Relaxed structures: Cd3SeTe2

Biaxial strain was applied to Cd3SeTe2 in the (001) plane. Positive strain is tensile. The atoms and the rest of the lattice relaxed, so that the only stress is the imposed one.

Cd3SeTe2 (Imm2), +0.75% biaxial strain in the (001) plane, relaxed in PBEsol (VASP):
{"group": "Imm2", "cell": {"a": 4.536, "b": 13.599, "c": 6.274}, "sites": [["Cd", "2b", 0, 0.5, 0.4801], ["Cd", "4d", 0, 0.1587, 0.51], ["Se", "2a", 0, 0, 0.7535], ["Te", "4d", 0, 0.3345, 0.7482]]}

Cd3SeTe2 (Imm2), +1.5% biaxial strain in the (001) plane, relaxed in PBEsol (VASP):
{"group": "Imm2", "cell": {"a": 4.57, "b": 13.7, "c": 6.206}, "sites": [["Cd", "2b", 0, 0.5, 0.4801], ["Cd", "4d", 0, 0.1586, 0.5101], ["Se", "2a", 0, 0, 0.7537], ["Te", "4d", 0, 0.3344, 0.7481]]}

Cd3SeTe2 (Imm2), +2.25% biaxial strain in the (001) plane, relaxed in PBEsol (VASP):
{"group": "Imm2", "cell": {"a": 4.604, "b": 13.801, "c": 6.136}, "sites": [["Cd", "2b", 0, 0.5, 0.4802], ["Cd", "4d", 0, 0.1585, 0.51], ["Se", "2a", 0, 0, 0.754], ["Te", "4d", 0, 0.3343, 0.7479]]}

Cd3SeTe2 (Imm2), +2.25% biaxial strain in the (001) plane, other dimensions held, relaxed in PBEsol (VASP):
{"group": "Imm2", "cell": {"a": 4.604, "b": 13.801, "c": 6.341}, "sites": [["Cd", "2b", 0, 0.5, 0.4808], ["Cd", "4d", 0, 0.1587, 0.5098], ["Se", "2a", 0, 0, 0.7529], ["Te", "4d", 0, 0.3344, 0.7484]]}
